Hexagonal V6NiBi2 from first principles

This crystal was derived from Ti6NiBi2 (P-62m) by replacing Ti by V.

PBEsol: plane-wave DFT (our DFT code), gave the structure
HSE06: hybrid DFT (our DFT code), relaxed for itself
PET-OMat-S: machine-learned potential, relaxed for itself
BEEF-vdW: plane-wave DFT (VASP), relaxed for itself

Computing times, on virtual CPUs of a shared AMD EPYC server
Method | k-points | One run
PBEsol (our DFT code) | 5×5×9 | 30 s on 1 CPU
BEEF-vdW (VASP) | 5×5×9 | not given
r2SCAN (our DFT code) | 5×5×9 | 39 s on 1 CPU
HSE06 (our DFT code) | 5×5×9 | 77 s on 6 CPUs
PET-OMat-S | n/a | 1 s on 1 CPU
One run is the wall time to compute the 9-atom cell from scratch, at fixed geometry with those k-points, plus any analysis of its bands, orbitals and charges, which differs between methods.

The properties listed below are for a state with no moment on Ni. HSE06 tends to make a metal's bands too wide and its moments too large, so a GGA is often nearer to measurement. BEEF-vdW is a GGA with nonlocal correlation for dispersion forces, fitted with surface chemistry in mind. The density of states is a broadened average over interpolated bands, and can be 20% or more from the value at the Fermi level itself.

The crystal is hexagonal (P-62m). Its primitive cell in POSCAR format:
V6NiBi2
1.0
7.0882 0 0
-3.5441 6.1386 0
0 0 3.252
V Ni Bi
6 1 2
Direct
0.3473 0 0
0.6527 0.6527 0
0 0.3473 0
0.7628 0 0.5
0.2372 0.2372 0.5
0 0.7628 0.5
0 0 0
0.3333 0.6667 0.5
0.6667 0.3333 0.5

Property | PBEsol | HSE06 | PET-OMat-S | BEEF-vdW
Formation energy (eV/atom) | 0.235 | 0.245 | 0.279 | 0.308
Volume per atom (Å³) | 15.72 | 15.68 | 16.53 | 16.48
Bulk modulus (GPa) | 138 | n/a | 103 | n/a
Density of states at E_F (states/eV per atom) | 1.15 | 0.48 | n/a | 1.20
Shear modulus (GPa) | 42 | n/a | 33 | n/a
Debye temperature from elasticity (K) | 285 | n/a | 257 | n/a
Highest phonon at Γ (cm⁻¹) | 304 | n/a | 295 | n/a

It has no band gap in PBEsol, and the states at the Fermi level are mainly V d. It has none in HSE06 either.

At 0 K, PBEsol finds it unstable, with imaginary vibration at the zone centre (down to 28i cm⁻¹). In PBEsol it is unstable against its elements.